Relaxed structures: RhIrO4

Films of RhIrO4 with (010) faces were cut to different thicknesses. Each has the bulk's composition, and bare surfaces. Indices refer to the conventional cell of the ordered crystal (Cmmm). On the tetragonal axes of the simpler crystal in which Rh and Ir aren't told apart, (010) is of the type {110}. The in-plane lattice was held at the bulk's, and all atoms relaxed.

The (010) surface of RhIrO4 (Cmmm), 6.4 Å film, relaxed in PBEsol (VASP):
12
Lattice="3.1239 0 0 0 6.3084 0 0 0 18.6067" pbc="T T F"
O 1.562 3.154 6.435
Ir 0 3.154 7.626
O 0 1.208 7.66
O 0 5.1 7.66
Rh 1.562 0 7.824
O 1.562 3.154 8.843
O 1.562 0 9.764
Rh 1.562 3.154 10.783
O 0 1.946 10.946
O 0 4.363 10.946
Ir 0 0 10.98
O 1.562 0 12.172

The (010) surface of RhIrO4 (Cmmm), 9.5 Å film, relaxed in PBEsol (VASP):
18
Lattice="3.1239 0 0 0 6.3084 0 0 0 21.7838" pbc="T T F"
O 1.562 3.154 6.496
O 0 1.207 7.619
O 0 5.102 7.619
Ir 0 3.154 7.676
Rh 1.562 0 7.752
O 1.562 3.154 8.911
O 1.562 0 9.677
Ir 0 0 10.892
O 0 1.934 10.892
Rh 1.562 3.154 10.892
O 0 4.375 10.892
O 1.562 0 12.107
O 1.562 3.154 12.873
Rh 1.562 0 14.032
Ir 0 3.154 14.107
O 0 1.207 14.164
O 0 5.102 14.164
O 1.562 3.154 15.288

The (010) surface of RhIrO4 (Cmmm), 12.7 Å film, relaxed in PBEsol (VASP):
24
Lattice="3.1239 0 0 0 6.3084 0 0 0 24.9609" pbc="T T F"
O 1.562 3.154 6.471
O 0 1.207 7.635
O 0 5.102 7.635
Ir 0 3.154 7.653
Rh 1.562 0 7.783
O 1.562 3.154 8.882
O 1.562 0 9.716
Rh 1.562 3.154 10.845
Ir 0 0 10.924
O 0 1.933 10.866
O 0 4.375 10.866
O 1.562 0 12.147
O 1.562 3.154 12.814
Ir 0 3.154 14.037
Rh 1.562 0 14.116
O 0 1.221 14.095
O 0 5.088 14.095
O 1.562 3.154 15.245
O 1.562 0 16.079
Rh 1.562 3.154 17.178
Ir 0 0 17.308
O 0 1.947 17.326
O 0 4.361 17.326
O 1.562 0 18.49
